Relaxed structures: CsSrF3

In CsSrF3, one Sr atom in 8 was replaced by K, Sc or Ba. All runs used one cell of 40 atoms, in which the atoms and the lattice relaxed.

CsSrF3 (Pm-3m), relaxed in r2SCAN:
{"group": "Pm-3m", "cell": {"a": 4.764}, "sites": [["Cs", "1a", 0, 0, 0], ["F", "3c", 0, 0.5, 0.5], ["Sr", "1b", 0.5, 0.5, 0.5]]}

CsSrF3 (Pm-3m), relaxed in r2SCAN+D3(BJ):
{"group": "Pm-3m", "cell": {"a": 4.746}, "sites": [["Cs", "1a", 0, 0, 0], ["F", "3c", 0, 0.5, 0.5], ["Sr", "1b", 0.5, 0.5, 0.5]]}

K substituting for Sr in CsSrF3 (Pm-3m), 1 in 8, spin-polarized, relaxed in r2SCAN:
{"group": "Pm-3m", "cell": {"a": 9.549}, "sites": [["Cs", "8g", 0.2487, 0.2487, 0.2487], ["F", "6e", 0, 0, 0.2568], ["F", "6f", 0.2499, 0.5, 0.5], ["F", "12h", 0, 0.2498, 0.5], ["K", "1a", 0, 0, 0], ["Sr", "1b", 0.5, 0.5, 0.5], ["Sr", "3c", 0, 0.5, 0.5], ["Sr", "3d", 0, 0, 0.5]]}

K substituting for Sr in CsSrF3 (Pm-3m), 1 in 8, spin-polarized, relaxed in PBEsol:
{"group": "Pm-3m", "cell": {"a": 9.497}, "sites": [["Cs", "8g", 0.2473, 0.2473, 0.2473], ["F", "6e", 0, 0, 0.2572], ["F", "6f", 0.2499, 0.5, 0.5], ["F", "12h", 0, 0.25, 0.5], ["K", "1a", 0, 0, 0], ["Sr", "1b", 0.5, 0.5, 0.5], ["Sr", "3c", 0, 0.5, 0.5], ["Sr", "3d", 0, 0, 0.5]]}

K substituting for Sr in CsSrF3 (Pm-3m), 1 in 8, spin-polarized, relaxed in r2SCAN+D3(BJ):
{"group": "Pm-3m", "cell": {"a": 9.51}, "sites": [["Cs", "8g", 0.2484, 0.2484, 0.2484], ["F", "6e", 0, 0, 0.2565], ["F", "6f", 0.2499, 0.5, 0.5], ["F", "12h", 0, 0.2498, 0.5], ["K", "1a", 0, 0, 0], ["Sr", "1b", 0.5, 0.5, 0.5], ["Sr", "3c", 0, 0.5, 0.5], ["Sr", "3d", 0, 0, 0.5]]}

Sc substituting for Sr in CsSrF3 (Pm-3m), 1 in 8, spin-polarized, relaxed in r2SCAN:
{"group": "Pm-3m", "cell": {"a": 9.445}, "sites": [["Cs", "8g", 0.2482, 0.2482, 0.2482], ["F", "6e", 0, 0, 0.2307], ["F", "6f", 0.2494, 0.5, 0.5], ["F", "12h", 0, 0.2486, 0.5], ["Sc", "1a", 0, 0, 0], ["Sr", "1b", 0.5, 0.5, 0.5], ["Sr", "3c", 0, 0.5, 0.5], ["Sr", "3d", 0, 0, 0.5]]}

Sc substituting for Sr in CsSrF3 (Pm-3m), 1 in 8, spin-polarized, relaxed in PBEsol:
{"group": "Pm-3m", "cell": {"a": 9.401}, "sites": [["Cs", "8g", 0.2501, 0.2501, 0.2501], ["F", "6e", 0, 0, 0.2258], ["F", "6f", 0.2496, 0.5, 0.5], ["F", "12h", 0, 0.2484, 0.5], ["Sc", "1a", 0, 0, 0], ["Sr", "1b", 0.5, 0.5, 0.5], ["Sr", "3c", 0, 0.5, 0.5], ["Sr", "3d", 0, 0, 0.5]]}

Sc substituting for Sr in CsSrF3 (Pm-3m), 1 in 8, spin-polarized, relaxed in r2SCAN+D3(BJ):
{"group": "Pm-3m", "cell": {"a": 9.409}, "sites": [["Cs", "8g", 0.2484, 0.2484, 0.2484], ["F", "6e", 0, 0, 0.2311], ["F", "6f", 0.2495, 0.5, 0.5], ["F", "12h", 0, 0.2487, 0.5], ["Sc", "1a", 0, 0, 0], ["Sr", "1b", 0.5, 0.5, 0.5], ["Sr", "3c", 0, 0.5, 0.5], ["Sr", "3d", 0, 0, 0.5]]}

Ba substituting for Sr in CsSrF3 (Pm-3m), 1 in 8, relaxed in r2SCAN:
{"group": "Pm-3m", "cell": {"a": 9.606}, "sites": [["Ba", "1a", 0, 0, 0], ["Cs", "8g", 0.252, 0.252, 0.252], ["F", "6e", 0, 0, 0.2586], ["F", "6f", 0.2504, 0.5, 0.5], ["F", "12h", 0, 0.2508, 0.5], ["Sr", "1b", 0.5, 0.5, 0.5], ["Sr", "3c", 0, 0.5, 0.5], ["Sr", "3d", 0, 0, 0.5]]}

Ba substituting for Sr in CsSrF3 (Pm-3m), 1 in 8, relaxed in PBEsol:
{"group": "Pm-3m", "cell": {"a": 9.549}, "sites": [["Ba", "1a", 0, 0, 0], ["Cs", "8g", 0.2522, 0.2522, 0.2522], ["F", "6e", 0, 0, 0.2583], ["F", "6f", 0.2505, 0.5, 0.5], ["F", "12h", 0, 0.2508, 0.5], ["Sr", "1b", 0.5, 0.5, 0.5], ["Sr", "3c", 0, 0.5, 0.5], ["Sr", "3d", 0, 0, 0.5]]}

Ba substituting for Sr in CsSrF3 (Pm-3m), 1 in 8, relaxed in r2SCAN+D3(BJ):
{"group": "Pm-3m", "cell": {"a": 9.57}, "sites": [["Ba", "1a", 0, 0, 0], ["Cs", "8g", 0.252, 0.252, 0.252], ["F", "6e", 0, 0, 0.2586], ["F", "6f", 0.2504, 0.5, 0.5], ["F", "12h", 0, 0.2507, 0.5], ["Sr", "1b", 0.5, 0.5, 0.5], ["Sr", "3c", 0, 0.5, 0.5], ["Sr", "3d", 0, 0, 0.5]]}
